Crystal record: In3GaTeSeS2 (Pm)

In3GaTeSeS2 was derived from In3GaSe2S2 (Pm; itself made from InS by substitution) by making a 1 + 1 superlattice of Se and Te (001) planes (on the ordered crystal's own axes).

PBEsol: plane-wave DFT (VASP), gave the structure
HSE06: hybrid DFT (VASP), at the PBEsol geometry
r2SCAN: meta-GGA DFT (GPAW), at the PBEsol geometry
MS0: meta-GGA DFT (VASP), at the PBEsol geometry

Computing times, on virtual CPUs of a shared Intel Xeon server
Method | k-points | One run
PBEsol (VASP) | 6×6×2 | not given
r2SCAN (GPAW) | 6×6×2 | 4.3 min on 2 CPUs
MS0 (VASP) | 6×6×2 | not given
HSE06 (VASP) | 4×3×1 | not given
MN12-SX (VASP) | 4×3×1 | not given
One run is the wall time to compute the 8-atom cell from scratch, at fixed geometry with those k-points, plus any analysis of its bands, orbitals and charges, which differs between methods.

Spin-orbit coupling is left out of the properties listed below, though the crystal holds Te. The formation energy's elemental references include the S8 molecule. MS0 is the first meta-GGA “made simple”. MS0 typically makes a semiconductor's gap 0.6 eV too narrow.

The crystal is monoclinic (Pm). Its primitive cell in extended XYZ format, in Å:
8
Lattice="0 -4.057 0 -4.5813 0 -0.0263 0.0092 0 -10.7617" pbc="T T T"
S -2.43 -2.028 -9.147
S -4.475 0 -3.66
Ga -0.388 0 -1.332
Te -2.117 -2.028 -1.515
Se -0.102 0 -6.999
In -2.949 -2.028 -4.18
In -1.827 -2.028 -6.715
In -3.999 0 -9.604

Band gap (eV): PBEsol gives 0.73, HSE06 gives 1.43, r2SCAN gives 1.06, MS0 gives 0.99
Formation energy (eV/atom): PBEsol gives −0.418
Volume per atom (Å³): PBEsol gives 25.00
Harmonic-mean electron mass (m_e): r2SCAN gives 0.357, MS0 gives 0.360
Harmonic-mean hole mass (m_e): PBEsol gives 0.43, r2SCAN gives 0.47, MS0 gives 0.47

In PBEsol the gap is indirect; the valence edge is mainly S p and Te p. The machine-learned potential PET-OMat-S has no result, as it relaxes the crystal to another structure.